Relaxed structures: Hf2ZrSeTe5

In Hf2ZrSeTe5, every Hf atom was replaced by Ti, Nb or Sn. Each began in the structure of Hf2ZrSeTe5, and the atoms and the lattice relaxed within its symmetry.

Hf2ZrSeTe5 (P3m1), relaxed in rev-vdW-DF2 (VASP):
{"group": "P3m1", "cell": {"a": 3.895, "c": 19.839}, "sites": [["Hf", "1a", 0, 0, 0.3426], ["Hf", "1a", 0, 0, 0.6625], ["Se", "1b", "1/3", "2/3", 0.4165], ["Te", "1b", "1/3", "2/3", 0.0932], ["Te", "1b", "1/3", "2/3", 0.753], ["Te", "1c", "2/3", "1/3", 0.2503], ["Te", "1c", "2/3", "1/3", 0.5721], ["Te", "1c", "2/3", "1/3", 0.9088], ["Zr", "1a", 0, 0, 0.0011]]}

Ti2ZrSeTe5 (P3m1), relaxed in rev-vdW-DF2 (VASP):
{"group": "P3m1", "cell": {"a": 3.768, "c": 19.511}, "sites": [["Se", "1b", "1/3", "2/3", 0.4173], ["Te", "1b", "1/3", "2/3", 0.0978], ["Te", "1b", "1/3", "2/3", 0.7469], ["Te", "1c", "2/3", "1/3", 0.256], ["Te", "1c", "2/3", "1/3", 0.571], ["Te", "1c", "2/3", "1/3", 0.9039], ["Ti", "1a", 0, 0, 0.3471], ["Ti", "1a", 0, 0, 0.659], ["Zr", "1a", 0, 0, 0.0009]]}

Nb2ZrSeTe5 (P3m1), relaxed in rev-vdW-DF2 (VASP):
{"group": "P3m1", "cell": {"a": 3.704, "c": 20.022}, "sites": [["Nb", "1a", 0, 0, 0.3453], ["Nb", "1a", 0, 0, 0.6594], ["Se", "1b", "1/3", "2/3", 0.4223], ["Te", "1b", "1/3", "2/3", 0.0964], ["Te", "1b", "1/3", "2/3", 0.7506], ["Te", "1c", "2/3", "1/3", 0.2526], ["Te", "1c", "2/3", "1/3", 0.5682], ["Te", "1c", "2/3", "1/3", 0.9046], ["Zr", "1a", 0, 0, 0.0006]]}

Sn2ZrSeTe5 (P3m1), relaxed in rev-vdW-DF2 (VASP):
{"group": "P3m1", "cell": {"a": 4.029, "c": 19.441}, "sites": [["Se", "1b", "1/3", "2/3", 0.4251], ["Sn", "1a", 0, 0, 0.3433], ["Sn", "1a", 0, 0, 0.6587], ["Te", "1b", "1/3", "2/3", 0.0926], ["Te", "1b", "1/3", "2/3", 0.7533], ["Te", "1c", "2/3", "1/3", 0.2503], ["Te", "1c", "2/3", "1/3", 0.564], ["Te", "1c", "2/3", "1/3", 0.9109], ["Zr", "1a", 0, 0, 0.0018]]}

Ti2ZrSeTe5 (P3m1), held on the lattice of Hf2ZrSeTe5, relaxed in r2SCAN+D3(BJ) (VASP):
{"group": "P3m1", "cell": {"a": 3.93, "c": 20.025}, "sites": [["Se", "1b", "1/3", "2/3", 0.4114], ["Te", "1b", "1/3", "2/3", 0.0906], ["Te", "1b", "1/3", "2/3", 0.7408], ["Te", "1c", "2/3", "1/3", 0.2624], ["Te", "1c", "2/3", "1/3", 0.5766], ["Te", "1c", "2/3", "1/3", 0.9105], ["Ti", "1a", 0, 0, 0.3484], ["Ti", "1a", 0, 0, 0.6587], ["Zr", "1a", 0, 0, 0.0006]]}

Ti2ZrSeTe5 (P3m1), held on the lattice of Hf2ZrSeTe5, relaxed in rev-vdW-DF2 (VASP):
{"group": "P3m1", "cell": {"a": 3.895, "c": 19.841}, "sites": [["Se", "1b", "1/3", "2/3", 0.413], ["Te", "1b", "1/3", "2/3", 0.0929], ["Te", "1b", "1/3", "2/3", 0.7442], ["Te", "1c", "2/3", "1/3", 0.2591], ["Te", "1c", "2/3", "1/3", 0.5756], ["Te", "1c", "2/3", "1/3", 0.9074], ["Ti", "1a", 0, 0, 0.3476], ["Ti", "1a", 0, 0, 0.66], ["Zr", "1a", 0, 0, 0.0002]]}
